Crystal record: Sn2Cd3SeTe4 (Cm)

This crystal was built from Pb2Cd3SeTe4 (Cm; itself made from CdTe by substitution) by replacing Pb by Sn.

How was it computed?
The geometry is from r2SCAN (VASP, 450 eV cutoff) under symmetry constraints. Single-point runs followed with G0W0@r2SCAN (VASP).

Computing times, on virtual CPUs of a shared Intel Xeon server
Method | k-points | One run
r2SCAN (VASP) | 5×5×5 | not given
r2SCAN (GPAW) | 5×5×5 | 17 min on 8 CPUs
GLLB-SC (GPAW) | 5×5×5 | 13 min on 2 CPUs
v2-sregTM (VASP) | 5×5×5 | not given
M06-SX (VASP) | 3×3×3 | not given
HSE06 (VASP) | 3×3×3 | not given
G0W0@r2SCAN (VASP) | 3×3×3 | not given
evGW0@r2SCAN (VASP) | 2×2×2 | not given
One run is the wall time to compute the 10-atom cell from scratch, at fixed geometry with those k-points, plus any analysis of its bands, orbitals and charges, which differs between methods.

A machine-learned potential finds that this structure, once disturbed, distorts and gains at least 22 meV per atom. The G0W0@r2SCAN k-mesh misses a band edge, which was reached by a step of 0.31 eV along the r2SCAN bands. Spin-orbit coupling is left out of the properties listed below, though the crystal holds Te.

What does the calculation predict?
Property | Method and value
Band gap (eV) | r2SCAN gives 0.93, G0W0@r2SCAN gives 1.28
Formation energy (eV/atom) | r2SCAN gives −0.355
Volume per atom (Å³) | r2SCAN gives 36.23
Harmonic-mean electron mass (m_e) | r2SCAN gives 0.804

In r2SCAN the gap is indirect; the valence edge is mainly Te p and Sn s; the conduction edge is mainly Sn p. The self-consistent evGW0@r2SCAN in the program VASP gives a band gap of 1.27 eV. PBEsol in the program GPAW disagrees on the band gap, giving 0.58 eV.

What is known of its stability?
At 0 K, the machine-learned potential PET-MAD-S 1.6 finds no imaginary vibration in a supercell of 80 atoms.

Where are the atoms?
The crystal is monoclinic (Cm). Its primitive cell in extended XYZ format, in Å:
10
Lattice="0 -4.5157 0 -7.952 2.2578 -0.1375 -2.3222 2.2578 -10.13" pbc="T T T"
Se -6.142 0 -7.165
Cd -6.704 0 -4.601
Cd -7.099 2.258 -8.128
Cd -3.409 -2.258 -2.122
Te -1.684 -2.258 -4.408
Te -2.033 0 -8.185
Te -6.075 -2.258 -3.051
Te -3.071 0 -0.423
Sn -0.127 0 -0.017
Sn -3.345 0 -5.471